Relaxed structures: Pd3In

In Pd3In, one In atom in 8 was replaced by Li, W or Au. All runs used one cell of 32 atoms, in which the atoms and the lattice relaxed.

Li substituting for In in Pd3In (Pm-3m), 1 in 8, relaxed in r2SCAN (VASP):
{"group": "Pm-3m", "cell": {"a": 7.981}, "sites": [["In", "1b", 0.5, 0.5, 0.5], ["In", "3c", 0, 0.5, 0.5], ["In", "3d", 0, 0, 0.5], ["Li", "1a", 0, 0, 0], ["Pd", "12i", 0, 0.2483, 0.2483], ["Pd", "12j", 0.2491, 0.2491, 0.5]]}

Li substituting for In in Pd3In (Pm-3m), 1 in 8, relaxed in PBEsol (VASP):
{"group": "Pm-3m", "cell": {"a": 7.911}, "sites": [["In", "1b", 0.5, 0.5, 0.5], ["In", "3c", 0, 0.5, 0.5], ["In", "3d", 0, 0, 0.5], ["Li", "1a", 0, 0, 0], ["Pd", "12i", 0, 0.248, 0.248], ["Pd", "12j", 0.249, 0.249, 0.5]]}

W substituting for In in Pd3In (Pm-3m), 1 in 8, relaxed in r2SCAN (VASP):
{"group": "Pm-3m", "cell": {"a": 7.981}, "sites": [["In", "1b", 0.5, 0.5, 0.5], ["In", "3c", 0, 0.5, 0.5], ["In", "3d", 0, 0, 0.5], ["Pd", "12i", 0, 0.2436, 0.2436], ["Pd", "12j", 0.2487, 0.2487, 0.5], ["W", "1a", 0, 0, 0]]}

W substituting for In in Pd3In (Pm-3m), 1 in 8, relaxed in PBEsol (VASP):
{"group": "Pm-3m", "cell": {"a": 7.914}, "sites": [["In", "1b", 0.5, 0.5, 0.5], ["In", "3c", 0, 0.5, 0.5], ["In", "3d", 0, 0, 0.5], ["Pd", "12i", 0, 0.2438, 0.2438], ["Pd", "12j", 0.2487, 0.2487, 0.5], ["W", "1a", 0, 0, 0]]}

Au substituting for In in Pd3In (Pm-3m), 1 in 8, relaxed in r2SCAN (VASP):
{"group": "Pm-3m", "cell": {"a": 8.0}, "sites": [["Au", "1a", 0, 0, 0], ["In", "1b", 0.5, 0.5, 0.5], ["In", "3c", 0, 0.5, 0.5], ["In", "3d", 0, 0, 0.5], ["Pd", "12i", 0, 0.2502, 0.2502], ["Pd", "12j", 0.25, 0.25, 0.5]]}

Au substituting for In in Pd3In (Pm-3m), 1 in 8, relaxed in PBEsol (VASP):
{"group": "Pm-3m", "cell": {"a": 7.928}, "sites": [["Au", "1a", 0, 0, 0], ["In", "1b", 0.5, 0.5, 0.5], ["In", "3c", 0, 0.5, 0.5], ["In", "3d", 0, 0, 0.5], ["Pd", "12i", 0, 0.2496, 0.2496], ["Pd", "12j", 0.2498, 0.2498, 0.5]]}
